Relaxed structures: SiO2

A uniaxial stress strained SiO2 along [0001]. Positive strain is tensile. The atoms and the rest of the lattice relaxed, so that the only stress is the imposed one.

SiO2 (P6222), -1% uniaxial strain along [0001], relaxed in r2SCAN (VASP):
{"group": "P6_222", "cell": {"a": 5.083, "c": 5.489}, "sites": [["O", "6j", 0.2085, 0.417, 0.5], ["Si", "3c", 0, 0.5, "2/3"]]}

SiO2 (P6222), -1% uniaxial strain along [0001], relaxed in PBEsol (Quantum ESPRESSO):
{"group": "P6_222", "cell": {"a": 5.104, "c": 5.507}, "sites": [["O", "6j", 0.2077, 0.4154, 0.5], ["Si", "3c", 0, 0.5, "2/3"]]}

SiO2 (P6222), +1% uniaxial strain along [0001], relaxed in PBEsol (Quantum ESPRESSO):
{"group": "P6_222", "cell": {"a": 5.062, "c": 5.618}, "sites": [["O", "6j", 0.2077, 0.4154, 0.5], ["Si", "3c", 0, 0.5, "2/3"]]}

SiO2 (P6222), +2% uniaxial strain along [0001], relaxed in r2SCAN (VASP):
{"group": "P6_222", "cell": {"a": 5.02, "c": 5.655}, "sites": [["O", "6j", 0.2084, 0.4169, 0.5], ["Si", "3c", 0, 0.5, "2/3"]]}

SiO2 (P6222), +2% uniaxial strain along [0001], relaxed in PBEsol (Quantum ESPRESSO):
{"group": "P6_222", "cell": {"a": 5.041, "c": 5.674}, "sites": [["O", "6j", 0.2076, 0.4153, 0.5], ["Si", "3c", 0, 0.5, "2/3"]]}

SiO2 (P6222), +2% uniaxial strain along [0001], other dimensions held, relaxed in r2SCAN (VASP):
{"group": "P6_222", "cell": {"a": 5.062, "c": 5.655}, "sites": [["O", "6j", 0.2099, 0.4197, 0.5], ["Si", "3c", 0, 0.5, "2/3"]]}

SiO2 (P6222), +2% uniaxial strain along [0001], other dimensions held, relaxed in PBEsol (Quantum ESPRESSO):
{"group": "P6_222", "cell": {"a": 5.083, "c": 5.674}, "sites": [["O", "6j", 0.2092, 0.4184, 0.5], ["Si", "3c", 0, 0.5, "2/3"]]}
